Relaxed structures: AgAl

In AgAl, every Ag atom was replaced by Cu, Ru or Rh. Each began in the structure of AgAl, and the atoms and the lattice relaxed within its symmetry.

AgAl (Pmma), relaxed in SOGGA (VASP):
{"group": "Pmma", "cell": {"a": 4.723, "b": 2.809, "c": 4.804}, "sites": [["Ag", "2e", 0.25, 0, 0.1765], ["Al", "2f", 0.25, 0.5, 0.6776]]}

AgAl (Pmma), relaxed in LDA (GPAW):
{"group": "Pmma", "cell": {"a": 4.746, "b": 2.789, "c": 4.731}, "sites": [["Ag", "2e", 0.25, 0, 0.1769], ["Al", "2f", 0.25, 0.5, 0.6789]]}

CuAl (Pmma), relaxed in r2SCAN (VASP):
{"group": "Pmma", "cell": {"a": 4.263, "b": 2.725, "c": 4.47}, "sites": [["Al", "2f", 0.25, 0.5, 0.6954], ["Cu", "2e", 0.25, 0, 0.183]]}

CuAl (Pmma), relaxed in SOGGA (VASP):
{"group": "Pmma", "cell": {"a": 4.258, "b": 2.718, "c": 4.459}, "sites": [["Al", "2f", 0.25, 0.5, 0.6962], ["Cu", "2e", 0.25, 0, 0.1831]]}

CuAl (Pmma), relaxed in LDA (GPAW):
{"group": "Pmma", "cell": {"a": 4.218, "b": 2.699, "c": 4.417}, "sites": [["Al", "2f", 0.25, 0.5, 0.6975], ["Cu", "2e", 0.25, 0, 0.1839]]}

RuAl (P4/mmm), relaxed in r2SCAN (VASP):
{"group": "P4/mmm", "cell": {"a": 2.98, "c": 2.989}, "sites": [["Al", "1b", 0, 0, 0.5], ["Ru", "1c", 0.5, 0.5, 0]]}

RuAl (started in P4/mmm), relaxed in PBEsol (VASP):
{"group": "Pm-3m", "cell": {"a": 2.977}, "sites": [["Al", "1b", 0.5, 0.5, 0.5], ["Ru", "1a", 0, 0, 0]]}

RuAl (P4/mmm), relaxed in SOGGA (VASP):
{"group": "P4/mmm", "cell": {"a": 2.967, "c": 2.978}, "sites": [["Al", "1b", 0, 0, 0.5], ["Ru", "1c", 0.5, 0.5, 0]]}

RuAl (P4/mmm), relaxed in LDA (GPAW):
{"group": "P4/mmm", "cell": {"a": 2.953, "c": 2.964}, "sites": [["Al", "1b", 0, 0, 0.5], ["Ru", "1c", 0.5, 0.5, 0]]}

RhAl (P4/mmm), relaxed in r2SCAN (VASP):
{"group": "P4/mmm", "cell": {"a": 2.978, "c": 2.98}, "sites": [["Al", "1b", 0, 0, 0.5], ["Rh", "1c", 0.5, 0.5, 0]]}

RhAl (started in P4/mmm), relaxed in PBEsol (VASP):
{"group": "Pm-3m", "cell": {"a": 2.973}, "sites": [["Al", "1b", 0.5, 0.5, 0.5], ["Rh", "1a", 0, 0, 0]]}

RhAl (P4/mmm), relaxed in SOGGA (VASP):
{"group": "P4/mmm", "cell": {"a": 2.966, "c": 2.968}, "sites": [["Al", "1b", 0, 0, 0.5], ["Rh", "1c", 0.5, 0.5, 0]]}

RhAl (P4/mmm), relaxed in LDA (GPAW):
{"group": "P4/mmm", "cell": {"a": 2.957, "c": 2.958}, "sites": [["Al", "1b", 0, 0, 0.5], ["Rh", "1c", 0.5, 0.5, 0]]}

CuAl (Pmma), held on the lattice of AgAl, relaxed in r2SCAN (VASP):
{"group": "Pmma", "cell": {"a": 4.768, "b": 2.822, "c": 4.855}, "sites": [["Al", "2f", 0.25, 0.5, 0.6907], ["Cu", "2e", 0.25, 0, 0.18]]}

CuAl (Pmma), held on the lattice of AgAl, relaxed in PBEsol (VASP):
{"group": "Pmma", "cell": {"a": 4.769, "b": 2.815, "c": 4.8}, "sites": [["Al", "2f", 0.25, 0.5, 0.6944], ["Cu", "2e", 0.25, 0, 0.1815]]}

CuAl (Pmma), held on the lattice of AgAl, relaxed in SOGGA (VASP):
{"group": "Pmma", "cell": {"a": 4.722, "b": 2.809, "c": 4.804}, "sites": [["Al", "2f", 0.25, 0.5, 0.6935], ["Cu", "2e", 0.25, 0, 0.18]]}

CuAl (Pmma), held on the lattice of AgAl, relaxed in LDA (GPAW):
{"group": "Pmma", "cell": {"a": 4.747, "b": 2.789, "c": 4.73}, "sites": [["Al", "2f", 0.25, 0.5, 0.6967], ["Cu", "2e", 0.25, 0, 0.1821]]}
